Relaxed structures: V3Ni

A uniaxial stress strained V3Ni along [111]. Positive strain is tensile. The atoms and the rest of the lattice relaxed, so that the only stress is the imposed one.

V3Ni (Pm-3n), relaxed in SG4 (VASP):
{"group": "Pm-3n", "cell": {"a": 4.619}, "sites": [["Ni", "2a", 0, 0, 0], ["V", "6c", 0, 0.5, 0.25]]}

V3Ni (Pm-3n), -1% uniaxial strain along [111], relaxed in r2SCAN (VASP):
{"group": "R-3c", "cell": {"a": 6.585, "c": 7.958}, "sites": [["Ni", "6b", 0, 0, 0], ["V", "18e", 0, 0.2501, 0.75]]}

V3Ni (Pm-3n), -1% uniaxial strain along [111], relaxed in PBEsol (VASP):
{"group": "R-3c", "cell": {"a": 6.542, "c": 7.906}, "sites": [["Ni", "6b", 0, 0, 0], ["V", "18e", 0, 0.2502, 0.75]]}

V3Ni (Pm-3n), -1% uniaxial strain along [111], relaxed in SG4 (VASP):
{"group": "R-3c", "cell": {"a": 6.553, "c": 7.92}, "sites": [["Ni", "6b", 0, 0, 0], ["V", "18e", 0, 0.2503, 0.75]]}

V3Ni (Pm-3n), -2% uniaxial strain along [111], relaxed in r2SCAN (VASP):
{"group": "R-3c", "cell": {"a": 6.608, "c": 7.878}, "sites": [["Ni", "6b", 0, 0, 0], ["V", "18e", 0, 0.2503, 0.75]]}

V3Ni (Pm-3n), -2% uniaxial strain along [111], relaxed in PBEsol (VASP):
{"group": "R-3c", "cell": {"a": 6.565, "c": 7.826}, "sites": [["Ni", "6b", 0, 0, 0], ["V", "18e", 0, 0.2505, 0.75]]}

V3Ni (Pm-3n), -2% uniaxial strain along [111], relaxed in SG4 (VASP):
{"group": "R-3c", "cell": {"a": 6.576, "c": 7.84}, "sites": [["Ni", "6b", 0, 0, 0], ["V", "18e", 0, 0.2505, 0.75]]}

V3Ni (Pm-3n), -3% uniaxial strain along [111], relaxed in r2SCAN (VASP):
{"group": "R-3c", "cell": {"a": 6.631, "c": 7.797}, "sites": [["Ni", "6b", 0, 0, 0], ["V", "18e", 0, 0.2504, 0.75]]}

V3Ni (Pm-3n), -3% uniaxial strain along [111], relaxed in PBEsol (VASP):
{"group": "R-3c", "cell": {"a": 6.588, "c": 7.746}, "sites": [["Ni", "6b", 0, 0, 0], ["V", "18e", 0, 0.2508, 0.75]]}

V3Ni (Pm-3n), -3% uniaxial strain along [111], relaxed in SG4 (VASP):
{"group": "R-3c", "cell": {"a": 6.599, "c": 7.76}, "sites": [["Ni", "6b", 0, 0, 0], ["V", "18e", 0, 0.2507, 0.75]]}

V3Ni (Pm-3n), -3% uniaxial strain along [111], other dimensions held, relaxed in r2SCAN (VASP):
{"group": "R-3c", "cell": {"a": 6.563, "c": 7.797}, "sites": [["Ni", "6b", 0, 0, 0], ["V", "18e", 0, 0.2504, 0.75]]}

V3Ni (Pm-3n), -3% uniaxial strain along [111], other dimensions held, relaxed in PBEsol (VASP):
{"group": "R-3c", "cell": {"a": 6.52, "c": 7.746}, "sites": [["Ni", "6b", 0, 0, 0], ["V", "18e", 0, 0.2506, 0.75]]}

V3Ni (Pm-3n), -3% uniaxial strain along [111], other dimensions held, relaxed in SG4 (VASP):
{"group": "R-3c", "cell": {"a": 6.532, "c": 7.76}, "sites": [["Ni", "6b", 0, 0, 0], ["V", "18e", 0, 0.2506, 0.75]]}
